Relaxed structures: TiMnRhSn

In TiMnRhSn, one Mn atom in 8 was replaced by Fe or Cd. All runs used one cell of 32 atoms, in which the atoms and the lattice relaxed.

Fe substituting for Mn in TiMnRhSn (F-43m), 1 in 8, spin-polarized, relaxed in r2SCAN (doubtful: the cells may be in different spin or electronic states, so their differences needn't come from the stated change):
{"group": "F-43m", "cell": {"a": 12.658}, "sites": [["Fe", "4d", 0.25, 0.25, 0.75], ["Mn", "4c", 0.25, 0.25, 0.25], ["Mn", "24f", 0, 0, 0.2506], ["Rh", "4a", 0, 0, 0], ["Rh", "4b", 0, 0, 0.5], ["Rh", "24g", 0.0064, 0.25, 0.25], ["Sn", "16e", 0.1232, 0.1232, 0.3768], ["Sn", "16e", 0.1275, 0.1275, 0.8725], ["Ti", "16e", 0.1237, 0.1237, 0.1237], ["Ti", "16e", 0.1278, 0.1278, 0.6278]]}

Fe substituting for Mn in TiMnRhSn (F-43m), 1 in 8, spin-polarized, relaxed in PBEsol (doubtful):
{"group": "F-43m", "cell": {"a": 12.279}, "sites": [["Fe", "4d", 0.25, 0.25, 0.75], ["Mn", "4c", 0.25, 0.25, 0.25], ["Mn", "24f", 0, 0, 0.2502], ["Rh", "4a", 0, 0, 0], ["Rh", "4b", 0, 0, 0.5], ["Rh", "24g", 0.0004, 0.25, 0.25], ["Sn", "16e", 0.1252, 0.1252, 0.3748], ["Sn", "16e", 0.1253, 0.1253, 0.8747], ["Ti", "16e", 0.1248, 0.1248, 0.6248], ["Ti", "16e", 0.1252, 0.1252, 0.1252]]}

Fe substituting for Mn in TiMnRhSn (F-43m), 1 in 8, spin-polarized, relaxed in r2SCAN+rVV10 (doubtful: the cells may be in different spin or electronic states, so their differences needn't come from the stated change):
{"group": "F-43m", "cell": {"a": 12.617}, "sites": [["Fe", "4d", 0.25, 0.25, 0.75], ["Mn", "4c", 0.25, 0.25, 0.25], ["Mn", "24f", 0, 0, 0.2505], ["Rh", "4a", 0, 0, 0], ["Rh", "4b", 0, 0, 0.5], ["Rh", "24g", 0.0058, 0.25, 0.25], ["Sn", "16e", 0.1233, 0.1233, 0.3767], ["Sn", "16e", 0.1273, 0.1273, 0.8727], ["Ti", "16e", 0.1238, 0.1238, 0.1238], ["Ti", "16e", 0.1277, 0.1277, 0.6277]]}

Cd substituting for Mn in TiMnRhSn (F-43m), 1 in 8, spin-polarized, relaxed in r2SCAN (doubtful: the cells may be in different spin or electronic states, so their differences needn't come from the stated change):
{"group": "F-43m", "cell": {"a": 12.722}, "sites": [["Cd", "4d", 0.25, 0.25, 0.75], ["Mn", "4c", 0.25, 0.25, 0.25], ["Mn", "24f", 0, 0, 0.2524], ["Rh", "4a", 0, 0, 0], ["Rh", "4b", 0, 0, 0.5], ["Rh", "24g", 0.0047, 0.25, 0.25], ["Sn", "16e", 0.122, 0.122, 0.878], ["Sn", "16e", 0.1253, 0.1253, 0.3747], ["Ti", "16e", 0.1218, 0.1218, 0.6218], ["Ti", "16e", 0.1262, 0.1262, 0.1262]]}

Cd substituting for Mn in TiMnRhSn (F-43m), 1 in 8, spin-polarized, relaxed in PBEsol (doubtful):
{"group": "F-43m", "cell": {"a": 12.37}, "sites": [["Cd", "4d", 0.25, 0.25, 0.75], ["Mn", "4c", 0.25, 0.25, 0.25], ["Mn", "24f", 0, 0, 0.2511], ["Rh", "4a", 0, 0, 0], ["Rh", "4b", 0, 0, 0.5], ["Rh", "24g", 0.0007, 0.25, 0.75], ["Sn", "16e", 0.1209, 0.1209, 0.8791], ["Sn", "16e", 0.1266, 0.1266, 0.3734], ["Ti", "16e", 0.1197, 0.1197, 0.6197], ["Ti", "16e", 0.1267, 0.1267, 0.1267]]}

Cd substituting for Mn in TiMnRhSn (F-43m), 1 in 8, spin-polarized, relaxed in r2SCAN+rVV10 (doubtful: the cells may be in different spin or electronic states, so their differences needn't come from the stated change):
{"group": "F-43m", "cell": {"a": 12.675}, "sites": [["Cd", "4d", 0.25, 0.25, 0.75], ["Mn", "4c", 0.25, 0.25, 0.25], ["Mn", "24f", 0, 0, 0.2521], ["Rh", "4a", 0, 0, 0], ["Rh", "4b", 0, 0, 0.5], ["Rh", "24g", 0.0037, 0.25, 0.25], ["Sn", "16e", 0.1219, 0.1219, 0.8781], ["Sn", "16e", 0.1255, 0.1255, 0.3745], ["Ti", "16e", 0.1218, 0.1218, 0.6218], ["Ti", "16e", 0.1261, 0.1261, 0.1261]]}
